Relaxed structures: Ca3Ag3P2As

A uniaxial stress strained Ca3Ag3P2As along [1-100]. Positive strain is tensile. The atoms and the rest of the lattice relaxed, so that the only stress is the imposed one.

Ca3Ag3P2As (P-6), -1% uniaxial strain along [1-100], relaxed in PBEsol (Quantum ESPRESSO):
{"group": "Pm", "cell": {"a": 6.939, "b": 4.185, "c": 6.939, "beta": 119.38}, "sites": [["Ag", "1a", 0.0086, 0, 0.2517], ["Ag", "1a", 0.2433, 0, 0.9916], ["Ag", "1a", 0.7483, 0, 0.7566], ["As", "1a", 0.6666, 0, 0.3331], ["Ca", "1b", 0.0032, 0.5, 0.59], ["Ca", "1b", 0.4093, 0.5, 0.4129], ["Ca", "1b", 0.5865, 0.5, 0.9965], ["P", "1a", 0.3332, 0, 0.6667], ["P", "1b", 0.001, 0.5, 0.001]]}

Ca3Ag3P2As (P-6), -2% uniaxial strain along [1-100], relaxed in PBEsol (Quantum ESPRESSO):
{"group": "Pm", "cell": {"a": 6.891, "b": 4.197, "c": 6.891, "beta": 118.75}, "sites": [["Ag", "1a", 0.0088, 0, 0.2515], ["Ag", "1a", 0.2429, 0, 0.9913], ["Ag", "1a", 0.7487, 0, 0.757], ["As", "1a", 0.6664, 0, 0.3329], ["Ca", "1b", 0.0029, 0.5, 0.5892], ["Ca", "1b", 0.4094, 0.5, 0.413], ["Ca", "1b", 0.5857, 0.5, 0.9963], ["P", "1a", 0.3331, 0, 0.6666], ["P", "1b", 0.002, 0.5, 0.0021]]}

Ca3Ag3P2As (P-6), -3% uniaxial strain along [1-100], relaxed in PBEsol (Quantum ESPRESSO):
{"group": "Pm", "cell": {"a": 6.843, "b": 4.21, "c": 6.844, "beta": 118.12}, "sites": [["Ag", "1a", 0.0092, 0, 0.2515], ["Ag", "1a", 0.2426, 0, 0.9911], ["Ag", "1a", 0.749, 0, 0.7574], ["As", "1a", 0.6661, 0, 0.3326], ["Ca", "1b", 0.0025, 0.5, 0.5885], ["Ca", "1b", 0.4095, 0.5, 0.4131], ["Ca", "1b", 0.5849, 0.5, 0.9961], ["P", "1a", 0.333, 0, 0.6664], ["P", "1b", 0.0032, 0.5, 0.0033]]}

Ca3Ag3P2As (P-6), -3% uniaxial strain along [1-100], other dimensions held, relaxed in PBEsol (Quantum ESPRESSO):
{"group": "Pm", "cell": {"a": 6.831, "b": 4.173, "c": 6.831, "beta": 118.48}, "sites": [["Ag", "1a", 0.0091, 0, 0.2518], ["Ag", "1a", 0.2431, 0, 0.9914], ["Ag", "1a", 0.7489, 0, 0.7572], ["As", "1a", 0.6661, 0, 0.3327], ["Ca", "1b", 0.0026, 0.5, 0.5884], ["Ca", "1b", 0.4099, 0.5, 0.4135], ["Ca", "1b", 0.5848, 0.5, 0.9961], ["P", "1a", 0.333, 0, 0.6664], ["P", "1b", 0.0024, 0.5, 0.0026]]}
